Relaxed structures: TiTaW2Mo4

In TiTaW2Mo4, one Ti atom in 4 was replaced by Mn, Fe or Hf. All runs used one cell of 32 atoms, in which the atoms and the lattice relaxed.

TiTaW2Mo4 (R-3m), relaxed in LDA:
{"group": "R-3m", "cell": {"a": 4.423, "c": 21.661}, "sites": [["Mo", "6c", 0, 0, 0.1246], ["Mo", "6c", 0, 0, 0.3746], ["Ta", "3b", 0, 0, 0.5], ["Ti", "3a", 0, 0, 0], ["W", "6c", 0, 0, 0.251]]}

Mn substituting for Ti in TiTaW2Mo4 (R-3m), 1 in 4, relaxed in LDA:
{"group": "R-3m", "cell": {"a": 8.825, "c": 21.607}, "sites": [["Mn", "3a", 0, 0, 0], ["Mo", "6c", 0, 0, 0.123], ["Mo", "6c", 0, 0, 0.374], ["Mo", "18h", 0.0016, 0.5008, 0.8756], ["Mo", "18h", 0.0042, 0.5021, 0.6259], ["Ta", "3b", 0, 0, 0.5], ["Ta", "9d", 0, 0.5, 0.5], ["Ti", "9e", 0, 0.5, 0], ["W", "6c", 0, 0, 0.2511], ["W", "18h", 0.0005, 0.5003, 0.7489]]}

Fe substituting for Ti in TiTaW2Mo4 (R-3m), 1 in 4, spin-polarized, relaxed in LDA:
{"group": "R-3m", "cell": {"a": 8.826, "c": 21.608}, "sites": [["Fe", "3a", 0, 0, 0], ["Mo", "6c", 0, 0, 0.1233], ["Mo", "6c", 0, 0, 0.3739], ["Mo", "18h", 0.0016, 0.5008, 0.8757], ["Mo", "18h", 0.0036, 0.5018, 0.6258], ["Ta", "3b", 0, 0, 0.5], ["Ta", "9d", 0, 0.5, 0.5], ["Ti", "9e", 0, 0.5, 0], ["W", "6c", 0, 0, 0.2511], ["W", "18h", 0.0008, 0.5004, 0.7488]]}

Hf substituting for Ti in TiTaW2Mo4 (R-3m), 1 in 4, relaxed in LDA:
{"group": "R-3m", "cell": {"a": 8.869, "c": 21.72}, "sites": [["Hf", "3a", 0, 0, 0], ["Mo", "6c", 0, 0, 0.1259], ["Mo", "6c", 0, 0, 0.3748], ["Mo", "18h", 0.0005, 0.5003, 0.1247], ["Mo", "18h", 0.0035, 0.5017, 0.375], ["Ta", "3b", 0, 0, 0.5], ["Ta", "9d", 0, 0.5, 0.5], ["Ti", "9e", 0, 0.5, 0], ["W", "6c", 0, 0, 0.251], ["W", "18h", 0.0018, 0.5009, 0.2506]]}
